Relaxed structures: CdHgSnS4

One point defect at a time was put into CdHgSnS4: Cd-on-Hg antisite; Sn-on-Hg antisite. The perfect cell has 35 atoms. Its lattice was held, and the atoms relaxed.

CdHgSnS4 (I-4), relaxed in PBEsol (GPAW):
{"group": "I-4", "cell": {"a": 5.572, "c": 11.174}, "sites": [["Cd", "2c", 0, 0.5, 0.25], ["Hg", "2a", 0, 0, 0], ["S", "8g", 0.2124, 0.7356, 0.6349], ["Sn", "2b", 0, 0, 0.5]]}

A neutral Cd-on-Hg antisite in CdHgSnS4 (I-4), 35-atom cell, relaxed in PBEsol (GPAW):
{"group": "I-4", "cell": {"a": 12.458, "c": 11.174}, "sites": [["Cd", "2a", 0, 0, 0], ["Cd", "2d", 0, 0.5, 0.75], ["Cd", "8g", 0.0999, 0.7999, 0.25], ["Hg", "8g", 0.0996, 0.3002, 0.5003], ["S", "8g", 0.0372, 0.1602, 0.8669], ["S", "8g", 0.0377, 0.6366, 0.1348], ["S", "8g", 0.0628, 0.6631, 0.6349], ["S", "8g", 0.0633, 0.138, 0.3653], ["S", "8g", 0.2368, 0.7618, 0.8648], ["Sn", "2b", 0, 0, 0.5], ["Sn", "8g", 0.1, 0.2995, 0.0002]]}

A neutral Sn-on-Hg antisite in CdHgSnS4 (I-4), 35-atom cell, relaxed in PBEsol (GPAW):
{"group": "I-4", "cell": {"a": 12.458, "c": 11.174}, "sites": [["Cd", "2d", 0, 0.5, 0.75], ["Cd", "8g", 0.1009, 0.7979, 0.2507], ["Hg", "8g", 0.1043, 0.2971, 0.4997], ["S", "8g", 0.0385, 0.1742, 0.8549], ["S", "8g", 0.0395, 0.6356, 0.1342], ["S", "8g", 0.0559, 0.666, 0.6361], ["S", "8g", 0.0627, 0.137, 0.3637], ["S", "8g", 0.2331, 0.2379, 0.1327], ["Sn", "2a", 0, 0, 0], ["Sn", "2b", 0, 0, 0.5], ["Sn", "8g", 0.0994, 0.307, 0.9967]]}
